Computed properties of Ba2AlInO5 (Fmm2)

This crystal was modelled from Ba2In2O5 (I-42m) by replacing 50% of the In by Al in an ordered pattern.

Method
Structure relaxed by r2SCAN in our DFT code. Also run on that structure: the hybrid HSE06 (VASP). Relaxed separately: PBEsol (our DFT code).

Computing times, on virtual CPUs of a shared AMD EPYC server
Method | k-points | One run
r2SCAN (our DFT code) | 6×6×6 | 69 s on 1 CPU
PBEsol (our DFT code) | 6×6×6 | 40 s on 1 CPU
r2SCAN+D3(BJ) (our DFT code) | 6×6×6 | 35 s on 1 CPU
HSE06 (VASP) | 3×3×3 | not given
DD-RSH-CAM (VASP) | 3×3×3 | not given
One run is the wall time to compute the 9-atom cell from scratch, at fixed geometry with those k-points, plus any analysis of its bands, orbitals and charges, which differs between methods. One run of DD-RSH-CAM (VASP) leaves out the run for its permittivity.

A machine-learned potential finds that this structure, once disturbed, distorts and gains at least 42 meV per atom.

Structure
data_Ba2AlInO5
_symmetry_space_group_name_H-M 'Fmm2'
_symmetry_Int_Tables_number 42
_cell_length_a 7.821
_cell_length_b 8.369
_cell_length_c 8.553
_cell_angle_alpha 90
_cell_angle_beta 90
_cell_angle_gamma 90
loop_
_atom_site_label
_atom_site_fract_x
_atom_site_fract_y
_atom_site_fract_z
O1 0 0 0.9881
O2 0.2954 0 0.1984
O3 0 0.2356 0.2912
Al1 0 0 0.7839
In1 0 0 0.2303
Ba1 0.25 0.25 0.0093

Ba has 8 O at 2.67 to 3.11 Å; Al has 5 O at 1.75 to 2.21 Å; In has 5 O at 2.04 to 2.33 Å.

Properties
Property | r2SCAN | HSE06 | PBEsol
Band gap (eV) | 2.26 | 3.27 | 1.71
Formation energy (eV/atom) | −2.659 | n/a | −2.474
Volume per atom (Å³) | 15.55 | n/a | 15.28
Harmonic-mean electron mass (m_e) | 0.478 | n/a | 0.431
Harmonic-mean hole mass (m_e) | n/a | n/a | 2.28
Mean electronic permittivity | 3.91 | n/a | 4.35

In r2SCAN the gap is indirect; the valence edge is mainly O p. The hybrid DD-RSH-CAM in the program VASP disagrees on the band gap, giving 4.68 eV.

Stability
At 0 K, r2SCAN finds it unstable, with imaginary vibration at the zone centre (down to 213i cm⁻¹).